Relaxed structures: HfZr3O8

In HfZr3O8, every O atom was replaced by S or Se. Each began in the structure of HfZr3O8, and the atoms and the lattice relaxed within its symmetry.

HfZr3S8 (Amm2), unstable to distortion according to a learned potential, relaxed in PBEsol (VASP):
{"group": "Amm2", "cell": {"a": 4.361, "b": 8.709, "c": 12.595}, "sites": [["Hf", "2a", 0, 0, 0.4996], ["S", "2b", 0.5, 0, 0.1475], ["S", "2b", 0.5, 0, 0.3995], ["S", "2b", 0.5, 0, 0.6471], ["S", "2b", 0.5, 0, 0.8972], ["S", "4d", 0, 0.2457, 0.3526], ["S", "4d", 0, 0.2483, 0.6018], ["Zr", "2a", 0, 0, 0.0002], ["Zr", "4e", 0.5, 0.2498, 0.7501]]}

HfZr3Se8 (Amm2), unstable to distortion according to a learned potential, relaxed in PBEsol (VASP):
{"group": "Amm2", "cell": {"a": 4.59, "b": 9.156, "c": 13.241}, "sites": [["Hf", "2a", 0, 0, 0.4997], ["Se", "2b", 0.5, 0, 0.1466], ["Se", "2b", 0.5, 0, 0.3985], ["Se", "2b", 0.5, 0, 0.6463], ["Se", "2b", 0.5, 0, 0.8965], ["Se", "4d", 0, 0.2457, 0.3533], ["Se", "4d", 0, 0.2483, 0.6028], ["Zr", "2a", 0, 0, 0], ["Zr", "4e", 0.5, 0.2499, 0.7501]]}
